Ta2NbAu6Ga3 (Cmmm)

Ta2NbAu6Ga3 was derived from NbAu2Ga (P4/mmm) by replacing 66.7% of the Nb by Ta in an ordered pattern.

r2SCAN: meta-GGA DFT, gave the structure
HSE03: hybrid DFT, relaxed for itself
PBEsol: plane-wave DFT, relaxed for itself
MACE-MPA-0: machine-learned potential, relaxed for itself

Computing times, on virtual CPUs of a shared AMD EPYC server
Method | k-points | One run
r2SCAN | 7×7×4 | 1.7 min on 1 CPU
PBEsol | 7×7×4 | 58 s on 1 CPU
HSE03 | 7×7×4 | 77 s on 8 CPUs
MACE-MPA-0 | n/a | under 1 s on 1 CPU
One run is the wall time to compute the 12-atom cell from scratch, at fixed geometry with those k-points, plus any analysis of its bands, orbitals and charges, which differs between methods.

HSE03 tends to make a metal's bands too wide and its moments too large, so a GGA is often nearer to measurement. HSE03 is the screened hybrid HSE with about the range that was first printed for it, which is shorter than HSE06's. The density of states is a broadened average over interpolated bands, and can be 20% or more from the value at the Fermi level itself.

The crystal is orthorhombic, Cmmm (No. 65), with a = 4.200 Å, b = 12.587 Å, c = 7.755 Å. Its sites are Ga 4j (0, 0.1668, 1/2), 2c (0, 1/2, 1/2); Ta 4i (0, 0.1665, 0); Nb 2b (0, 1/2, 0); Au 8n (0, 0.3327, 0.253), 4k (0, 0, 0.255).

At 0 K, r2SCAN finds no imaginary vibration at the zone centre, though PBEsol finds it unstable against strain.

Formation energy (eV/atom): r2SCAN gives −0.075, PBEsol gives −0.129, MACE-MPA-0 gives −0.112
Volume per atom (Å³): r2SCAN gives 17.08, HSE03 gives 17.12, PBEsol gives 16.77, MACE-MPA-0 gives 17.17
Density of states within 0.4 eV of E_F (states/eV per atom): r2SCAN gives 0.46, HSE03 gives 0.40, PBEsol gives 0.49

It has no band gap in r2SCAN. It has none in HSE03 either.